Relaxed structures: NaI

In NaI, a fraction x of the Na atoms was replaced by Cs. Every composition used one cell of 8 atoms with 4 of these sites, and the atoms and the lattice relaxed.

CsNa3I4 (Pm-3m), unstable to distortion according to a learned potential, relaxed in LDA (GPAW):
{"group": "Pm-3m", "cell": {"a": 6.768}, "sites": [["Cs", "1a", 0, 0, 0], ["I", "1b", 0.5, 0.5, 0.5], ["I", "3d", 0, 0, 0.5], ["Na", "3c", 0, 0.5, 0.5]]}

CsNaI2 (P4/mmm), relaxed in PBEsol (VASP):
{"group": "P4/mmm", "cell": {"a": 5.109, "c": 7.215}, "sites": [["Cs", "1a", 0, 0, 0], ["I", "1b", 0, 0, 0.5], ["I", "1c", 0.5, 0.5, 0], ["Na", "1d", 0.5, 0.5, 0.5]]}

CsNaI2 (P4/mmm), relaxed in LDA (GPAW):
{"group": "P4/mmm", "cell": {"a": 5.007, "c": 7.071}, "sites": [["Cs", "1a", 0, 0, 0], ["I", "1b", 0, 0, 0.5], ["I", "1c", 0.5, 0.5, 0], ["Na", "1d", 0.5, 0.5, 0.5]]}

Cs3NaI4 (Pm-3m), unstable to distortion according to a learned potential, relaxed in LDA (GPAW):
{"group": "Pm-3m", "cell": {"a": 7.297}, "sites": [["Cs", "3d", 0, 0, 0.5], ["I", "1a", 0, 0, 0], ["I", "3c", 0, 0.5, 0.5], ["Na", "1b", 0.5, 0.5, 0.5]]}

CsI (Fm-3m), relaxed in LDA (GPAW):
{"group": "Fm-3m", "cell": {"a": 7.465}, "sites": [["Cs", "4a", 0, 0, 0], ["I", "4b", 0, 0, 0.5]]}
